Tetragonal LaPdGaN from first principles

This crystal was derived from LaPtGaN (P4/nmm) by replacing Pt by Pd.

The DFT code relaxed the cell in r2SCAN, with the DFT code's soft PAW datasets, plane waves to 500 eV, Gaussian smearing of 0.1 eV. A copy was also relaxed with the hybrid HSE06 and PBEsol.

Computing times, on virtual CPUs of a shared Intel Xeon server
Method | k-points | One run
r2SCAN | 9×9×4 | 88 s on 1 CPU
PBEsol | 9×9×4 | 48 s on 1 CPU
r2SCAN+SOC | 9×9×4 | 2.9 min on 1 CPU
HSE03 | 7×7×3 | 2.7 min on 2 CPUs
HSE06 | 7×7×3 | 3.4 min on 2 CPUs
One run is the wall time to compute the 8-atom cell from scratch, at fixed geometry with those k-points, plus any analysis of its bands, orbitals and charges, which differs between methods.

The resistivity is only the part that phonons cause in a perfect, ordered crystal, by the Boltzmann equation with harmonic phonons and no thermal expansion. In tests, half of 74 compounds measured 1.1 to 2 times r2SCAN's value, or 1.2 to 2.1 times PBEsol's, in part from their defects. A quarter measured more, carbides often several times as much, and a few about a third less than was computed. The mean over directions is the inverse of the mean conductivity, and is near a polycrystal's value. HSE06 tends to make a metal's bands too wide and its moments too large, so a GGA is often nearer to measurement.

The crystal is tetragonal (P4/nmm). Its primitive cell in fractional coordinates:
a, b, c = 3.931, 3.931, 9.1 Å; α, β, γ = 90°, 90°, 90°
N 0.5 0 0.618
N 0 0.5 0.382
Ga 0.5 0 0.8321
Ga 0 0.5 0.1679
La 0.5 0 0.3588
La 0 0.5 0.6412
Pd 0 0 0
Pd 0.5 0.5 0

Formation energy (eV/atom): r2SCAN gives −1.074, HSE06 gives −1.046, PBEsol gives −0.999
Volume per atom (Å³): r2SCAN gives 17.58, HSE06 gives 17.57, PBEsol gives 17.14
Resistivity from phonons at 300 K (mean over directions), in μΩ cm: r2SCAN gives 29.0, PBEsol gives 27.2
Bulk modulus (GPa): HSE06 gives 119, PBEsol gives 125

It has no band gap in r2SCAN. It has none in HSE03 or HSE06 either.

At 0 K, r2SCAN finds no imaginary vibration in a supercell of 144 atoms, though the machine-learned potential PET-OMAD-S finds it unstable against strain.